Relaxed structures: Ti4CrAlN2

Films of Ti4CrAlN2 with (11-20) faces were cut to different thicknesses. Each has the bulk's composition, and bare surfaces. The in-plane lattice was held at the bulk's, and all atoms relaxed.

Ti4CrAlN2 (P-6m2), spin-polarized, relaxed in r2SCAN:
{"group": "P-6m2", "cell": {"a": 2.966, "c": 13.64}, "sites": [["Al", "1b", 0, 0, 0.5], ["Cr", "1c", "1/3", "2/3", 0], ["N", "2i", "2/3", "1/3", 0.2506], ["Ti", "2g", 0, 0, 0.1627], ["Ti", "2h", "1/3", "2/3", 0.3357]]}

The (11-20) surface of Ti4CrAlN2 (P-6m2), 4.4 Å film, spin-polarized, relaxed in r2SCAN:
24
Lattice="13.6397 0 0 0 5.1381 0 0 0 15.934" pbc="T T F"
Ti 4.48 0.763 6.531
Ti 9.159 0.763 6.531
N 3.397 4.289 6.524
N 10.243 4.289 6.524
Al 6.82 2.436 6.576
Ti 2.27 2.717 6.559
Ti 11.37 2.717 6.559
Cr 0 0.895 7.003
Ti 2.212 0.005 7.967
Ti 11.428 0.005 7.967
N 3.39 1.73 7.967
N 10.249 1.73 7.967
Cr 0 3.444 7.967
Ti 4.57 3.415 7.967
Ti 9.07 3.415 7.967
Al 6.82 5.038 7.967
Cr 0 0.895 8.931
Ti 4.48 0.763 9.403
Ti 9.159 0.763 9.403
Al 6.82 2.436 9.358
Ti 2.27 2.717 9.375
Ti 11.37 2.717 9.375
N 3.397 4.289 9.41
N 10.243 4.289 9.41

The (11-20) surface of Ti4CrAlN2 (P-6m2), 4.4 Å film, spin-polarized, relaxed in PBEsol:
24
Lattice="13.4203 0 0 0 5.0801 0 0 0 15.934" pbc="T T F"
N 3.293 4.258 6.51
N 10.127 4.258 6.51
Ti 4.408 0.741 6.58
Ti 9.012 0.741 6.58
Al 6.71 2.447 6.578
Ti 2.128 2.711 6.591
Ti 11.292 2.711 6.591
Cr 0 0.837 6.992
Ti 2.144 0.038 7.967
Ti 11.276 0.038 7.967
N 3.28 1.73 7.967
N 10.14 1.73 7.967
Cr 0 3.188 7.967
Ti 4.447 3.388 7.967
Ti 8.974 3.388 7.967
Al 6.71 4.979 7.967
Cr 0 0.837 8.942
Ti 2.128 2.711 9.343
Ti 11.292 2.711 9.343
Ti 4.408 0.741 9.354
Ti 9.012 0.741 9.354
Al 6.71 2.447 9.356
N 3.293 4.258 9.424
N 10.127 4.258 9.424

The (11-20) surface of Ti4CrAlN2 (P-6m2), 5.9 Å film, spin-polarized, relaxed in r2SCAN (doubtful):
32
Lattice="13.6397 0 0 0 5.1381 0 0 0 17.401" pbc="T T F"
Ti 4.534 0.736 6.515
Ti 9.105 0.736 6.515
Ti 2.359 2.714 6.462
Ti 11.281 2.714 6.462
N 3.424 4.301 6.525
N 10.216 4.301 6.525
Al 6.82 2.382 6.736
Cr 0 1.148 7.128
Cr 0 3.552 7.784
N 3.442 1.682 7.867
N 10.197 1.682 7.867
Al 6.82 5.022 7.855
Ti 4.587 3.406 7.974
Ti 9.053 3.406 7.974
Ti 2.294 5.087 8.049
Ti 11.346 5.087 8.049
Ti 4.587 0.837 9.427
Ti 9.053 0.837 9.427
Ti 2.294 2.518 9.352
Ti 11.346 2.518 9.352
Al 6.82 2.453 9.546
N 3.442 4.251 9.534
N 10.197 4.251 9.534
Cr 0 0.983 9.617
Cr 0 3.717 10.273
Al 6.82 4.951 10.665
Ti 2.359 0.145 10.939
Ti 11.281 0.145 10.939
N 3.424 1.732 10.876
N 10.216 1.732 10.876
Ti 4.534 3.305 10.886
Ti 9.105 3.305 10.886

The (11-20) surface of Ti4CrAlN2 (P-6m2), 5.9 Å film, spin-polarized, relaxed in PBEsol (doubtful):
32
Lattice="13.4203 0 0 0 5.0801 0 0 0 17.401" pbc="T T F"
Ti 4.395 0.708 6.512
Ti 9.025 0.708 6.512
Ti 2.151 2.673 6.519
Ti 11.269 2.673 6.519
N 3.307 4.219 6.548
N 10.114 4.219 6.548
Al 6.71 2.37 6.713
Cr 0 1.232 7.415
N 3.324 1.669 7.877
N 10.096 1.669 7.877
Cr 0 3.502 7.86
Al 6.71 4.967 7.852
Ti 4.454 3.355 7.971
Ti 8.966 3.355 7.971
Ti 2.164 5.048 8.031
Ti 11.257 5.048 8.031
Ti 4.454 0.815 9.43
Ti 8.966 0.815 9.43
Ti 2.164 2.508 9.37
Ti 11.257 2.508 9.37
Cr 0 0.962 9.541
Al 6.71 2.427 9.549
N 3.324 4.209 9.524
N 10.096 4.209 9.524
Cr 0 3.772 9.986
Al 6.71 4.91 10.688
Ti 2.151 0.133 10.882
Ti 11.269 0.133 10.882
N 3.307 1.679 10.853
N 10.114 1.679 10.853
Ti 4.395 3.248 10.889
Ti 9.025 3.248 10.889

The (11-20) surface of Ti4CrAlN2 (P-6m2), 7.3 Å film, spin-polarized, relaxed in PBEsol:
40
Lattice="13.4203 0 0 0 5.0801 0 0 0 18.868" pbc="T T F"
Ti 4.389 0.697 6.483
Ti 9.032 0.697 6.483
N 3.28 4.219 6.518
N 10.141 4.219 6.518
Al 6.71 2.397 6.648
Ti 2.101 2.665 6.578
Ti 11.319 2.665 6.578
Cr 0 1.361 7.438
N 3.33 1.667 7.889
N 10.09 1.667 7.889
Ti 4.458 3.346 7.91
Ti 8.962 3.346 7.91
Al 6.71 4.989 7.877
Ti 2.179 5.064 7.978
Ti 11.241 5.064 7.978
Cr 0 3.479 8.254
Cr 0 0.792 9.434
Ti 4.486 0.827 9.434
Ti 8.935 0.827 9.434
Ti 2.179 2.481 9.434
Ti 11.241 2.481 9.434
Al 6.71 2.567 9.434
N 3.367 4.202 9.434
N 10.054 4.202 9.434
Cr 0 3.479 10.614
Ti 2.179 5.064 10.89
Ti 11.241 5.064 10.89
N 3.33 1.667 10.979
N 10.09 1.667 10.979
Ti 4.458 3.346 10.958
Ti 8.962 3.346 10.958
Al 6.71 4.989 10.991
Cr 0 1.361 11.43
Al 6.71 2.397 12.22
Ti 2.101 2.665 12.29
Ti 11.319 2.665 12.29
Ti 4.389 0.697 12.385
Ti 9.032 0.697 12.385
N 3.28 4.219 12.35
N 10.141 4.219 12.35
